Relaxed structures: Ti3Al

In Ti3Al, one Al atom in 6 was replaced by Nb, W or Ir. All runs used one cell of 24 atoms, in which the atoms and the lattice relaxed.

Nb substituting for Al in Ti3Al (P63/mmc), 1 in 6, relaxed in r2SCAN:
{"group": "R32", "cell": {"a": 10.005, "c": 13.941}, "sites": [["Al", "6c", 0, 0, 0.1651], ["Al", "9d", 0, 0.3331, 0], ["Nb", "3b", 0, 0, 0.5], ["Ti", "9d", 0, 0.8368, 0], ["Ti", "9e", 0, 0.4955, 0.5], ["Ti", "18f", 0.0005, 0.8359, 0.6677], ["Ti", "18f", 0.0014, 0.4985, 0.8333]]}

Nb substituting for Al in Ti3Al (P63/mmc), 1 in 6, relaxed in PBEsol:
{"group": "R32", "cell": {"a": 9.899, "c": 13.861}, "sites": [["Al", "6c", 0, 0, 0.3349], ["Al", "9e", 0, 0.3332, 0.5], ["Nb", "3a", 0, 0, 0], ["Ti", "9d", 0, 0.4957, 0], ["Ti", "9e", 0, 0.8362, 0.5], ["Ti", "18f", 0.0001, 0.8353, 0.8318], ["Ti", "18f", 0.0002, 0.4987, 0.3333]]}

W substituting for Al in Ti3Al (P63/mmc), 1 in 6, relaxed in r2SCAN:
{"group": "R32", "cell": {"a": 9.973, "c": 13.916}, "sites": [["Al", "6c", 0, 0, 0.3349], ["Al", "9e", 0, 0.332, 0.5], ["Ti", "9d", 0, 0.4955, 0], ["Ti", "9e", 0, 0.8361, 0.5], ["Ti", "18f", 0.0005, 0.8377, 0.8335], ["Ti", "18f", 0.0027, 0.4986, 0.6665], ["W", "3a", 0, 0, 0]]}

W substituting for Al in Ti3Al (P63/mmc), 1 in 6, relaxed in PBEsol:
{"group": "R32", "cell": {"a": 9.871, "c": 13.832}, "sites": [["Al", "6c", 0, 0, 0.1648], ["Al", "9d", 0, 0.3321, 0], ["Ti", "9d", 0, 0.8356, 0], ["Ti", "9e", 0, 0.4959, 0.5], ["Ti", "18f", 0.0011, 0.8377, 0.3328], ["Ti", "18f", 0.0035, 0.4999, 0.1666], ["W", "3b", 0, 0, 0.5]]}

Ir substituting for Al in Ti3Al (P63/mmc), 1 in 6, relaxed in r2SCAN:
{"group": "R32", "cell": {"a": 9.893, "c": 13.954}, "sites": [["Al", "6c", 0, 0, 0.3348], ["Al", "9e", 0, 0.3321, 0.5], ["Ir", "3a", 0, 0, 0], ["Ti", "9d", 0, 0.496, 0], ["Ti", "9e", 0, 0.8347, 0.5], ["Ti", "18f", 0.002, 0.8393, 0.8323], ["Ti", "18f", 0.0029, 0.4969, 0.667]]}

Ir substituting for Al in Ti3Al (P63/mmc), 1 in 6, relaxed in PBEsol:
{"group": "R32", "cell": {"a": 9.795, "c": 13.882}, "sites": [["Al", "6c", 0, 0, 0.335], ["Al", "9e", 0, 0.3322, 0.5], ["Ir", "3a", 0, 0, 0], ["Ti", "9d", 0, 0.4962, 0], ["Ti", "9e", 0, 0.8343, 0.5], ["Ti", "18f", 0.002, 0.8386, 0.8321], ["Ti", "18f", 0.0034, 0.4979, 0.6671]]}
